Crystal record: Ru2Rh3Ni3 (P3m1)

Ru2Rh3Ni3 was modelled from Ru2Rh3Co3 (P3m1; itself made from Rh by substitution) by replacing Co by Ni.

How was it computed?
We optimised the atoms and lattice with plane-wave PBEsol in VASP, keeping the symmetry. For comparison we relaxed it with the machine-learned potential MACE-MPA-0.

Computing times, on virtual CPUs of a shared server
Method | k-points | One run
PBEsol (VASP) | 16×16×2 | 3.5 min on 4 CPUs
MACE-MPA-0 | n/a | under 1 s on 1 CPU
One run is the wall time to compute the 8-atom cell from scratch, at fixed geometry with those k-points, plus any analysis of its bands, orbitals and charges, which differs between methods.

The density of states is a broadened average over interpolated bands, and can be 20% or more from the value at the Fermi level itself. The spins were started parallel, and another order may lie lower.

Where are the atoms?
{"space_group": "P3m1 (No. 156)", "abc_angstrom": [2.636, 2.636, 16.593], "angles": [90, 90, 120], "sites": [["Ni", "1a", 0, 0, 0.2523], ["Ni", "1a", 0, 0, 0.4996], ["Ni", "1a", 0, 0, 0.7455], ["Ru", "1a", 0, 0, 0.0029], ["Ru", "1b", 0.3333, 0.6667, 0.1302], ["Rh", "1c", 0.6667, 0.3333, 0.3768], ["Rh", "1b", 0.3333, 0.6667, 0.6226], ["Rh", "1c", 0.6667, 0.3333, 0.8702]]}

What is known of its stability?
At 0 K, MACE-MPA-0 finds no imaginary vibration at the zone centre. In PBEsol it is unstable against its elements.

What does the calculation predict?
Property | PBEsol | MACE-MPA-0
Formation energy (eV/atom) | 0.083 | 0.076
Spin moment per atom (μB) | 0.19 | n/a
Volume per atom (Å³) | 12.49 | 13.09
Bulk modulus (GPa) | n/a | 240
Density of states at E_F (states/eV per atom) | 1.56 | n/a

It has no band gap in PBEsol, and the states at the Fermi level are mainly Ni d and Rh d.